Relaxed structures: Cd4Te3Se

Biaxial strain was applied to Cd4Te3Se in the (111) plane. Positive strain is tensile. The atoms and the rest of the lattice relaxed, so that the only stress is the imposed one.

Cd4Te3Se (P-43m), relaxed in LDA (VASP):
{"group": "P-43m", "cell": {"a": 6.324}, "sites": [["Cd", "4e", 0.2412, 0.2412, 0.7588], ["Se", "1a", 0, 0, 0], ["Te", "3c", 0, 0.5, 0.5]]}

Cd4Te3Se (P-43m), relaxed in PBE+D3(BJ) (CP2K):
{"group": "P-43m", "cell": {"a": 6.45}, "sites": [["Cd", "4e", 0.2409, 0.2409, 0.7591], ["Se", "1a", 0, 0, 0], ["Te", "3c", 0, 0.5, 0.5]]}

Cd4Te3Se (P-43m), -3% biaxial strain in the (111) plane, relaxed in LDA (VASP):
{"group": "R3m", "cell": {"a": 8.675, "c": 11.25}, "sites": [["Cd", "3a", 0, 0, 0.0174], ["Cd", "9b", 0.0087, 0.5043, 0.9996], ["Se", "3a", 0, 0, 0.2495], ["Te", "9b", 0.1683, 0.3367, 0.5781]]}

Cd4Te3Se (P-43m), -3% biaxial strain in the (111) plane, relaxed in PBE+D3(BJ) (CP2K):
{"group": "R3m", "cell": {"a": 8.848, "c": 11.478}, "sites": [["Cd", "3a", 0, 0, 0.0219], ["Cd", "9b", 0.0059, 0.5029, 0.998], ["Se", "3a", 0, 0, 0.2526], ["Te", "9b", 0.1698, 0.3396, 0.5771]]}

Cd4Te3Se (P-43m), -1.5% biaxial strain in the (111) plane, relaxed in LDA (VASP):
{"group": "R3m", "cell": {"a": 8.809, "c": 11.1}, "sites": [["Cd", "3a", 0, 0, 0.0128], ["Cd", "9b", 0.0105, 0.5052, 0.9984], ["Se", "3a", 0, 0, 0.2495], ["Te", "9b", 0.1673, 0.3347, 0.5808]]}

Cd4Te3Se (P-43m), -1.5% biaxial strain in the (111) plane, relaxed in PBE+D3(BJ) (CP2K):
{"group": "R3m", "cell": {"a": 8.984, "c": 11.325}, "sites": [["Cd", "3a", 0, 0, 0.0156], ["Cd", "9b", 0.0092, 0.5046, 0.9975], ["Se", "3a", 0, 0, 0.2513], ["Te", "9b", 0.1681, 0.3362, 0.5802]]}

Cd4Te3Se (P-43m), +1.5% biaxial strain in the (111) plane, relaxed in LDA (VASP):
{"group": "R3m", "cell": {"a": 9.077, "c": 10.808}, "sites": [["Cd", "3a", 0, 0, 0.9946], ["Cd", "9b", 0.1729, 0.3458, 0.3377], ["Se", "3a", 0, 0, 0.7492], ["Te", "9b", 0.1671, 0.3341, 0.081]]}

Cd4Te3Se (P-43m), +1.5% biaxial strain in the (111) plane, relaxed in PBE+D3(BJ) (CP2K):
{"group": "R3m", "cell": {"a": 9.258, "c": 11.014}, "sites": [["Cd", "3a", 0, 0, 0.9973], ["Cd", "9b", 0.174, 0.348, 0.337], ["Se", "3a", 0, 0, 0.7511], ["Te", "9b", 0.1678, 0.3356, 0.0802]]}

Cd4Te3Se (P-43m), +3% biaxial strain in the (111) plane, relaxed in LDA (VASP):
{"group": "R3m", "cell": {"a": 9.211, "c": 10.667}, "sites": [["Cd", "3a", 0, 0, 0.9977], ["Cd", "9b", 0.1732, 0.3464, 0.3392], ["Se", "3a", 0, 0, 0.7484], ["Te", "9b", 0.1674, 0.3348, 0.0788]]}

Cd4Te3Se (P-43m), +3% biaxial strain in the (111) plane, relaxed in r2SCAN (VASP):
{"group": "R3m", "cell": {"a": 9.4, "c": 10.903}, "sites": [["Cd", "3a", 0, 0, 0.997], ["Cd", "9b", 0.1732, 0.3463, 0.339], ["Se", "3a", 0, 0, 0.7484], ["Te", "9b", 0.1673, 0.3345, 0.0792]]}

Cd4Te3Se (P-43m), +3% biaxial strain in the (111) plane, relaxed in PBE+D3(BJ) (CP2K):
{"group": "R3m", "cell": {"a": 9.395, "c": 10.869}, "sites": [["Cd", "3a", 0, 0, 0.0001], ["Cd", "9b", 0.1742, 0.3484, 0.3386], ["Se", "3a", 0, 0, 0.7501], ["Te", "9b", 0.1679, 0.3359, 0.078]]}

Cd4Te3Se (P-43m), +3% biaxial strain in the (111) plane, other dimensions held, relaxed in LDA (VASP):
{"group": "R3m", "cell": {"a": 9.211, "c": 10.953}, "sites": [["Cd", "3a", 0, 0, 0.9944], ["Cd", "9b", 0.1727, 0.3453, 0.3376], ["Se", "3a", 0, 0, 0.7492], ["Te", "9b", 0.167, 0.334, 0.0812]]}

Cd4Te3Se (P-43m), +3% biaxial strain in the (111) plane, other dimensions held, relaxed in PBE+D3(BJ) (CP2K):
{"group": "R3m", "cell": {"a": 9.395, "c": 11.171}, "sites": [["Cd", "3a", 0, 0, 0.9968], ["Cd", "9b", 0.1738, 0.3476, 0.337], ["Se", "3a", 0, 0, 0.7507], ["Te", "9b", 0.1676, 0.3352, 0.0805]]}
